Orthorhombic CrRuP from first principles

The starting structure is a calculated one, made by putting other elements into a structure from the Materials Project or the Crystallography Open Database and relaxing it with the learned potential PET-OMat.

Method
The geometry is from r2SCAN (VASP, 450 eV cutoff) under symmetry constraints. Single-point runs followed with the hybrid HSE06 (Quantum ESPRESSO). Values from PBEsol (VASP) and the machine-learned potential SevenNet-l3i5 follow a separate relaxation.

Computing times, on virtual CPUs of a shared Intel Xeon server
Method | k-points | One run
r2SCAN (VASP) | 4×7×4 | not given
r2SCAN (GPAW) | 4×7×4 | 14 min on 8 CPUs
PBEsol (VASP) | 4×7×4 | not given
HSE06 (Quantum ESPRESSO) | 2×4×2 | not given
SevenNet-l3i5 | n/a | under 1 s on 1 CPU
PBEsol+DMFT (w2dynamics) | 10×6×6 | not given
One run is the wall time to compute the 12-atom cell from scratch, at fixed geometry with those k-points, plus any analysis of its bands, orbitals and charges, which differs between methods. DMFT's k-points and times are for primitive cells, which can have fewer atoms, and one run covers its bands and all the iterations of its loop.

The formation energy's elemental references include orthorhombic P. Bulk CrRuP was computed with one antiparallel order, which can lower its symmetry. At its relaxed geometry under PBEsol, the parallel order ends about 195 meV per magnetic atom higher, and no other order was tried. That test may not hold for r2SCAN, which finds much larger moments.

Properties
Band gap (eV): r2SCAN gives 0.10, HSE06 gives 0.29, PBEsol gives 0.08
Formation energy (eV/atom): r2SCAN gives −0.624, PBEsol gives −0.518, SevenNet-l3i5 gives −0.436
Volume per atom (Å³): r2SCAN gives 13.38, PBEsol gives 12.71, SevenNet-l3i5 gives 13.12
Bulk modulus (GPa): SevenNet-l3i5 gives 158

Dynamical mean-field theory (PBEsol+DMFT in w2dynamics; U = 4.5 eV and J = 0.7 eV on Cr d; U = 4.7 eV and J = 0.62 eV on Ru d; a static U of 2 eV on P p) describes the paramagnet at 600 K. Such results depend on U and J, and some true Mott insulators stay metals. The paramagnet is a bad metal, in which d electrons of Cr scatter too strongly to form quasiparticles, so it has no mass enhancement. It has unscreened d moments of up to 3.2 μB.

Stability
At 0 K, SevenNet-l3i5 finds no imaginary vibration in a supercell of 24 atoms.

Structure
The crystal is orthorhombic, Pnma (No. 62), with a = 6.177 Å, b = 3.773 Å, c = 6.889 Å. Its sites are P 4c (0.227, 3/4, 0.122); Cr 4c (0.026, 1/4, 0.327); Ru 4c (0.148, 1/4, 0.936).